Cd3NiS4 (Amm2)

This crystal was modelled from Cd3MnS4 (Amm2; itself made from CdS by substitution) by replacing Mn by Ni.

Structure relaxed by PBE in the program VASP. Relaxed separately: the machine-learned potential PET-OMat-S.

Computing times, on virtual CPUs of a shared server
Method | k-points | One run
PBE (VASP) | 9×5×5 | 4.4 min on 2 CPUs
PET-OMat-S | n/a | under 1 s on 1 CPU
One run is the wall time to compute the 8-atom cell from scratch, at fixed geometry with those k-points, plus any analysis of its bands, orbitals and charges, which differs between methods.

The density of states is a broadened average over interpolated bands, and can be 20% or more from the value at the Fermi level itself. The formation energy's elemental references include the S8 molecule. The spins were started parallel, and another order may lie lower.

The crystal is orthorhombic (Amm2). Its primitive cell in POSCAR format:
Cd3NiS4
1.0
4.0984 0 0
0 4.0711 5.6827
0 -4.0711 5.6827
S Ni Cd
4 1 3
Direct
0.5 0.3763 0.3763
0 0.342 0.8872
0 0.8872 0.342
0.5 0.8967 0.8967
0 0.994 0.994
0.5 0.9954 0.504
0.5 0.504 0.9954
0 0.5042 0.5042

At 0 K, PET-OMat-S finds no imaginary vibration in a supercell of 64 atoms.

Property | Method and value
Formation energy (eV/atom) | PBE gives −0.443, PET-OMat-S gives −0.450
Spin moment per atom (μB) | PBE gives 0.25
Volume per atom (Å³) | PBE gives 23.70, PET-OMat-S gives 23.55
Bulk modulus (GPa) | PET-OMat-S gives 54
Density of states at E_F (states/eV per atom) | PBE gives 0.38

It has no band gap in PBE, and the states at the Fermi level are mainly Ni d.